Relaxed structures: Ta6CN2

In Ta6CN2, one N atom in 6 was replaced by O, F or S. All runs used one cell of 27 atoms, in which the atoms and the lattice relaxed.

O substituting for N in Ta6CN2 (P-31m), 1 in 6, relaxed in PBE (Quantum ESPRESSO):
{"group": "R32", "cell": {"a": 9.259, "c": 14.873}, "sites": [["C", "9d", 0, 0.3323, 0], ["N", "6c", 0, 0, 0.1667], ["N", "9e", 0, 0.6673, 0.5], ["O", "3b", 0, 0, 0.5], ["Ta", "18f", 0.1075, 0.5527, 0.0818], ["Ta", "18f", 0.1105, 0.888, 0.7495], ["Ta", "18f", 0.111, 0.8887, 0.0829]]}

F substituting for N in Ta6CN2 (P-31m), 1 in 6, relaxed in PBE (Quantum ESPRESSO):
{"group": "R32", "cell": {"a": 9.315, "c": 14.887}, "sites": [["C", "9d", 0, 0.3302, 0], ["F", "3b", 0, 0, 0.5], ["N", "6c", 0, 0, 0.166], ["N", "9e", 0, 0.6659, 0.5], ["Ta", "18f", 0.0966, 0.5487, 0.0798], ["Ta", "18f", 0.1104, 0.5543, 0.4172], ["Ta", "18f", 0.1106, 0.8881, 0.0827]]}

S substituting for N in Ta6CN2 (P-31m), 1 in 6, relaxed in PBE (Quantum ESPRESSO):
{"group": "R32", "cell": {"a": 9.368, "c": 14.95}, "sites": [["C", "9d", 0, 0.3303, 0], ["N", "6c", 0, 0, 0.1662], ["N", "9e", 0, 0.6635, 0.5], ["S", "3b", 0, 0, 0.5], ["Ta", "18f", 0.0966, 0.5544, 0.0782], ["Ta", "18f", 0.1089, 0.223, 0.7514], ["Ta", "18f", 0.1101, 0.8898, 0.0819]]}

S substituting for N in Ta6CN2 (P-31m), 1 in 6, relaxed in r2SCAN (VASP):
{"group": "R32", "cell": {"a": 9.345, "c": 14.895}, "sites": [["C", "9d", 0, 0.3306, 0], ["N", "6c", 0, 0, 0.1661], ["N", "9e", 0, 0.6635, 0.5], ["S", "3b", 0, 0, 0.5], ["Ta", "18f", 0.0968, 0.5554, 0.0778], ["Ta", "18f", 0.1087, 0.2231, 0.7515], ["Ta", "18f", 0.1099, 0.8899, 0.0816]]}
